Ag2Cu3Al5 (C2/m)

Ag2Cu3Al5 was built from Au2Cu3Al5 (C2/m; itself made from AlCu by substitution) by replacing Au by Ag.

PBE: plane-wave DFT (VASP), gave the structure
SevenNet-0: machine-learned potential, relaxed for itself

Computing times, on virtual CPUs of a shared server
Method | k-points | One run
PBE (VASP) | 8×8×8 | 3.9 min on 8 CPUs
SevenNet-0 | n/a | under 1 s on 1 CPU
One run is the wall time to compute the 10-atom cell from scratch, at fixed geometry with those k-points, plus any analysis of its bands, orbitals and charges, which differs between methods.

The density of states is a broadened average over interpolated bands, and can be 20% or more from the value at the Fermi level itself. The k-mesh alone can make changes of about 3% in the density of states, so its trend here is hardly resolved.

The crystal is monoclinic (C2/m). Its primitive cell in POSCAR format:
Ag2Cu3Al5
1.0
0 -4.1648 0
-6.1204 2.0824 0.0576
-2.0538 2.0824 -6.0816
Al Cu Ag
5 3 2
Direct
0.5 0.5 0.5
0.1518 0.4561 0.8476
0.8482 0.5439 0.1524
0.3822 0.9664 0.798
0.6178 0.0336 0.202
0 0 0
0.2579 0.2715 0.2443
0.7421 0.7285 0.7557
0.1249 0.8008 0.449
0.8751 0.1992 0.551

Formation energy (eV/atom): PBE gives −0.123, SevenNet-0 gives −0.149
Volume per atom (Å³): PBE gives 15.55, SevenNet-0 gives 15.61
Bulk modulus (GPa): SevenNet-0 gives 96
Density of states within 0.4 eV of E_F (states/eV per atom): PBE gives 0.23

It has no band gap in PBE. The force field EAM has no result, as it relaxes the crystal to another structure.

At 0 K, SevenNet-0 finds a vibration that is very soft or unstable.